Crystal record: Sr4SnPbS6 (C2)

Sr4SnPbS6 was derived from Sr2SnS3 (Immm) by rearranging the Sr and Sn atoms into a pattern of space group C2/c, then replacing 50% of the Sn by Pb in an ordered pattern.

The geometry is from r2SCAN (VASP, 450 eV cutoff) under symmetry constraints. Single-point runs followed with the hybrid HSE06 (VASP). Values from PBEsol (VASP) follow a separate relaxation.

Computing times, on virtual CPUs of a shared Intel Xeon server
Method | k-points | One run
r2SCAN (VASP) | 4×4×4 | 3.6 min on 4 CPUs
PBEsol (VASP) | 4×4×4 | 2.8 min on 2 CPUs
LAK (VASP) | 4×4×4 | 7.7 min on 2 CPUs
SCAN+rVV10 (VASP) | 4×4×4 | 3 min on 8 CPUs
B3PW91 (VASP) | 2×2×2 | 3 min on 6 CPUs
HSE06 (VASP) | 2×2×2 | 3.3 min on 6 CPUs
One run is the wall time to compute the 12-atom cell from scratch, at fixed geometry with those k-points, plus any analysis of its bands, orbitals and charges, which differs between methods.

Spin-orbit coupling is left out of the properties listed below, though the crystal holds Pb. The formation energy's elemental references include the S8 molecule. Optical values are for the mean permittivity over polarisations, from direct transitions, broadened by 0.1 eV or more, and lack excitons, local fields and phonons. They have a k-mesh of their own (6×6×6), which can leave them a few per cent off. For HSE06 they come from the transitions of r2SCAN, all moved by the difference between the direct gaps, which can jump by a few tenths of an eV where that gap changes its k-point or its bands. The onset of absorption is not the band gap. In tests on known crystals, it was typically 23% too low in PBEsol and 8% too low in r2SCAN, but 9% too high with the hybrid HSE06. In tests on transparent crystals, the index at 589 nm was typically 11% too high in PBEsol and 6% too high in r2SCAN, and 3 or 4% off with the hybrid HSE06.

The crystal is monoclinic (C2). Its primitive cell in extended XYZ format, in Å:
12
Lattice="4.2513 6.0148 -0.0048 -4.244 6.0096 0.0048 -2.1184 -3.0074 6.3707" pbc="T T T"
S -2.116 -0.018 6.37
S -2.114 6.028 6.37
S 2.126 6.008 2.113
S -2.114 6.016 2.118
S 0.048 3.005 4.288
S -4.282 3.005 4.293
Sr 0.008 6.012 4.265
Sr 0.005 0 4.212
Sr 2.128 3.007 2.121
Sr 0.004 6.012 0.005
Pb -2.12 3.005 2.102
Sn 2.133 3.007 6.327

Band gap (eV): r2SCAN gives 2.48, HSE06 gives 2.82, PBEsol gives 2.06
Formation energy (eV/atom): r2SCAN gives −1.816, PBEsol gives −1.620
Volume per atom (Å³): r2SCAN gives 27.11, PBEsol gives 26.17
Onset of strong absorption (10 per μm), in eV: r2SCAN gives 2.67, HSE06 gives 2.99, PBEsol gives 2.36
Reflectance at 589 nm (%): r2SCAN gives 24.2, HSE06 gives 22.0, PBEsol gives 30.5

In r2SCAN the gap is nearly direct in this ordered cell; the valence edge is mainly S p and Sn s.

At 0 K, the machine-learned potential SevenNet-l3i5 finds no imaginary vibration at the zone centre.